Relaxed structures from a DFT study of interstitial Cu in TeO2 (P41212)

They can include metastable forms and reference structures, such as a clean host or a free molecule. Learned potentials proposed many of the starting structures, and made any amorphous part.

A periodic cell (1 Cu, 32 O and 16 Te atoms, charge +1), relaxed in DD-RSH-CAM:
49
Lattice="-9.6885 0 0 0 -9.6885 0 -4.8443 -4.8443 7.7035" pbc="T T T"
O -3.03 -1.178 0.515
O -8.027 -1.133 0.548
O -8.094 -6.07 0.596
O -3.179 -6.035 0.585
Cu -5.247 -6.826 1.004
O -4.067 -8.516 1.344
O -4.165 -3.483 1.344
O -9.153 -8.466 1.415
O -8.986 -3.575 1.383
Te -7.48 -2.244 1.922
Te -7.707 -7.234 1.973
Te -2.453 -7.031 1.958
Te -2.581 -2.264 1.967
O -11.021 -10.419 2.509
O -6.192 -10.365 2.459
O -6.108 -5.684 2.496
O -11.013 -5.444 2.451
O -8.598 -11.456 3.318
O -3.759 -11.432 3.284
O -3.639 -6.617 3.321
O -8.734 -6.608 3.357
Te -5.044 -9.88 3.82
Te -4.984 -5.025 3.809
Te -9.872 -9.898 3.86
Te -9.913 -4.966 3.882
O -6.537 -3.746 4.345
O -11.395 -8.533 4.387
O -6.544 -8.489 4.351
O -11.444 -3.651 4.379
O -5.596 -10.972 5.207
O -10.497 -6.06 5.237
O -10.384 -10.954 5.279
O -5.425 -6.097 5.253
Te -7.082 -12.338 5.737
Te -11.991 -7.434 5.733
Te -7.007 -7.37 5.741
Te -11.941 -12.283 5.818
O -8.345 -8.88 6.279
O -8.348 -4.25 6.273
O -13.164 -9.031 6.355
O -13.216 -4.138 6.356
O -10.782 -12.861 7.143
O -5.956 -12.842 7.114
O -10.801 -7.877 7.12
O -5.905 -7.933 7.118
Te -14.401 -14.406 7.644
Te -9.537 -9.318 7.596
Te -9.4 -14.514 7.686
Te -14.374 -9.49 7.679

A periodic cell (1 Cu, 32 O and 16 Te atoms, net moment 1 μB), relaxed in DD-RSH-CAM:
49
Lattice="-9.6885 0 0 0 -9.6885 0 -4.8443 -4.8443 7.7035" pbc="T T T"
Te -4.62 -9.603 0.022
O -8.064 -5.969 0.622
O -3.016 -6.014 0.579
O -3.207 -1.174 0.636
O -7.986 -1.071 0.585
Cu -5.214 -6.522 0.677
O -4.134 -8.38 1.33
O -9.073 -3.474 1.34
O -9.127 -8.387 1.376
O -4.346 -3.41 1.75
Te -7.613 -7.18 1.938
Te -7.474 -2.256 1.91
Te -2.449 -7.071 1.958
Te -2.695 -2.302 2.04
O -6.053 -10.451 2.43
O -10.998 -10.426 2.448
O -6.089 -5.694 2.486
O -10.943 -5.5 2.465
O -8.526 -11.414 3.329
O -3.61 -6.584 3.324
O -8.626 -6.593 3.362
O -3.613 -11.351 3.513
Te -9.887 -9.888 3.817
Te -5.037 -9.848 3.849
Te -4.99 -5.053 3.83
Te -9.884 -4.978 3.891
O -6.549 -8.451 4.181
O -11.42 -8.561 4.437
O -11.456 -3.719 4.378
O -6.564 -3.726 4.356
O -10.414 -11.03 5.172
O -5.654 -10.902 5.236
O -5.487 -6.154 5.228
O -10.437 -6.104 5.232
Te -7.126 -7.448 5.628
Te -11.947 -12.252 5.751
Te -7.115 -12.333 5.752
O -8.481 -8.957 5.836
Te -11.983 -7.417 5.752
O -8.359 -4.242 6.328
O -13.224 -4.145 6.345
O -13.211 -8.972 6.363
O -6.065 -8.086 7.014
O -10.806 -12.802 7.109
O -5.954 -12.838 7.099
O -10.818 -7.806 7.177
Te -9.334 -9.071 7.619
Te -14.392 -14.379 7.659
Te -14.407 -9.482 7.689

A periodic cell (1 Cu, 32 O and 16 Te atoms, charge -1), relaxed in DD-RSH-CAM:
49
Lattice="-9.6885 0 0 0 -9.6885 0 -4.8443 -4.8443 7.7035" pbc="T T T"
Te -9.545 -9.519 0.005
Te -4.648 -9.491 0.005
Te -9.492 -4.652 0.109
Cu -5.78 -6.139 0.386
O -2.837 -5.894 0.445
O -7.96 -6.015 0.744
O -3.279 -1.113 0.658
O -7.987 -1.018 0.708
O -4.124 -8.23 1.258
O -9.18 -8.301 1.371
O -9 -3.484 1.471
Te -2.485 -7.035 1.832
Te -7.403 -2.195 2.009
Te -7.604 -7.252 2.091
O -4.493 -3.845 2.102
Te -2.492 -2.086 2.053
O -10.929 -10.459 2.369
O -5.968 -10.367 2.474
O -10.877 -5.533 2.464
O -6.16 -5.832 2.614
O -3.612 -6.474 3.193
O -8.378 -11.332 3.467
O -3.564 -11.292 3.49
O -8.627 -6.633 3.496
Te -4.897 -4.91 3.614
Te -4.959 -9.795 3.909
Te -9.892 -4.995 3.926
Te -9.757 -9.767 4.09
O -6.483 -8.482 4.344
O -6.568 -3.622 4.263
O -11.523 -3.79 4.362
O -11.376 -8.57 4.559
O -10.517 -11.154 5.033
O -5.553 -10.901 5.266
O -10.456 -6.085 5.296
O -5.572 -6.134 5.402
Te -12.016 -12.297 5.713
Te -7.083 -12.285 5.699
O -8.773 -9.317 5.679
Te -6.912 -7.333 5.748
Te -11.937 -7.41 5.891
O -8.393 -4.208 6.279
O -13.178 -4.183 6.413
O -13.133 -9.007 6.489
O -5.957 -12.882 7.045
O -10.845 -12.75 7.095
O -5.979 -8.128 7.163
O -10.788 -7.76 7.287
Te -9.173 -9.123 7.684

A periodic cell (32 O and 16 Te atoms), relaxed in DD-RSH-CAM:
48
Lattice="-9.6885 0 0 0 -9.6885 0 -4.8443 -4.8443 7.7035" pbc="T T T"
Te -9.503 -9.479 0.001
Te -4.654 -9.487 -0.001
Te -9.506 -4.639 0.002
Te -4.672 -4.634 0.002
O -3.118 -5.928 0.538
O -7.963 -1.082 0.548
O -3.106 -1.092 0.549
O -7.965 -5.933 0.555
O -8.993 -8.352 1.375
O -4.128 -8.356 1.368
O -8.978 -3.5 1.362
O -4.147 -3.514 1.375
Te -7.451 -7.064 1.925
Te -2.596 -7.059 1.904
Te -7.438 -2.22 1.908
Te -2.592 -2.217 1.922
O -10.96 -10.386 2.468
O -6.113 -10.363 2.455
O -10.961 -5.518 2.459
O -6.123 -5.534 2.468
O -8.531 -11.401 3.31
O -3.698 -11.389 3.311
O -8.546 -6.559 3.32
O -3.696 -6.553 3.299
Te -9.855 -9.871 3.857
Te -5.014 -9.862 3.85
Te -9.863 -5.016 3.855
Te -5.015 -5.016 3.852
O -11.41 -8.579 4.404
O -6.581 -8.567 4.397
O -11.421 -3.72 4.397
O -6.572 -3.731 4.396
O -10.353 -11 5.228
O -5.53 -10.996 5.215
O -5.513 -6.151 5.223
O -10.382 -6.144 5.223
Te -11.925 -12.286 5.775
Te -7.079 -12.282 5.759
Te -11.938 -7.444 5.762
Te -7.078 -7.435 5.767
O -13.251 -8.976 6.307
O -8.425 -8.948 6.313
O -13.243 -4.111 6.316
O -8.4 -4.125 6.31
O -10.823 -12.814 7.164
O -5.981 -12.799 7.155
O -10.85 -7.957 7.171
O -5.986 -7.967 7.162

A periodic cell (1 Cu, 32 O and 16 Te atoms, charge +3), relaxed in HSE06:
49
Lattice="-9.6885 0 0 0 -9.6885 0 -4.8443 -4.8443 7.7035" pbc="T T T"
Te -9.514 -4.696 0.014
Cu -4.783 -6.933 0.276
O -2.972 -1.142 0.49
O -7.998 -5.954 0.571
O -8.011 -1.046 0.579
O -3.224 -6.02 0.741
O -4.162 -8.487 1.2
O -9.148 -8.325 1.42
O -9.072 -3.503 1.385
O -4.27 -3.351 1.386
Te -7.565 -7.183 1.948
Te -7.478 -2.249 1.907
Te -2.486 -2.259 1.963
Te -2.361 -7.061 2.073
O -5.96 -5.641 2.316
O -6.071 -10.412 2.381
O -10.897 -5.517 2.437
O -10.93 -10.444 2.457
O -3.632 -11.411 3.345
O -8.516 -11.438 3.399
O -3.549 -6.652 3.471
O -8.485 -6.554 3.453
Te -4.992 -4.99 3.75
Te -4.977 -9.915 3.793
Te -9.823 -9.901 3.892
Te -9.848 -4.944 3.951
O -6.614 -8.566 4.293
O -6.568 -3.766 4.255
O -11.454 -8.546 4.358
O -11.45 -3.659 4.351
O -5.566 -11.025 5.195
O -10.502 -6.116 5.239
O -5.543 -6.108 5.209
O -10.362 -10.949 5.338
Te -12.131 -7.39 5.641
Te -7.064 -12.321 5.674
Te -7.005 -7.408 5.665
Te -12.056 -12.267 5.765
O -8.565 -8.631 6.197
O -8.49 -4.347 6.164
O -13.293 -9.021 6.265
O -13.281 -4.139 6.281
O -6.032 -12.829 7.132
O -6.058 -7.982 7.135
O -10.96 -12.828 7.209
O -11.027 -7.848 7.205
Te -9.686 -9.126 7.62
Te -9.426 -5.001 7.65
Te -14.406 -14.363 7.698

A periodic cell (1 Cu, 32 O and 16 Te atoms, charge +3), relaxed in DD-RSH-CAM:
49
Lattice="-9.6885 0 0 0 -9.6885 0 -4.8443 -4.8443 7.7035" pbc="T T T"
Cu -4.743 -6.877 0.304
O -8.017 -5.914 0.569
O -3.087 -1.074 0.6
O -7.992 -1.018 0.584
O -3.282 -6.057 0.846
O -4.193 -8.392 1.071
O -9.021 -3.462 1.329
O -4.296 -3.422 1.333
O -9.156 -8.317 1.384
Te -7.608 -7.128 1.91
Te -7.484 -2.216 1.89
Te -2.552 -2.229 1.998
Te -2.328 -7.084 2.154
O -6.108 -10.382 2.409
O -5.977 -5.715 2.388
O -10.952 -10.476 2.487
O -10.971 -5.514 2.499
O -8.529 -11.421 3.358
O -3.684 -11.43 3.351
O -8.585 -6.522 3.357
O -3.526 -6.73 3.503
Te -5.067 -9.859 3.828
Te -4.997 -5.031 3.781
Te -9.816 -9.916 3.858
Te -9.844 -4.98 3.953
O -11.437 -8.531 4.314
O -6.528 -3.804 4.288
O -6.572 -8.571 4.364
O -11.401 -3.637 4.426
O -5.613 -11.033 5.171
O -10.487 -6.133 5.229
O -5.464 -6.15 5.197
O -10.381 -10.91 5.305
Te -7.039 -12.331 5.649
Te -12.118 -7.453 5.633
Te -6.992 -7.356 5.693
Te -12.02 -12.21 5.756
O -13.322 -9.002 6.22
O -8.522 -4.35 6.163
O -8.452 -8.91 6.256
O -13.199 -4.063 6.354
O -6.02 -12.854 7.081
O -10.999 -8.041 7.105
O -5.986 -7.929 7.128
O -10.881 -12.683 7.214
Te -9.632 -9.226 7.583
Te -9.467 -4.979 7.603
Te -14.364 -14.334 7.68
Te -14.398 -9.452 7.681
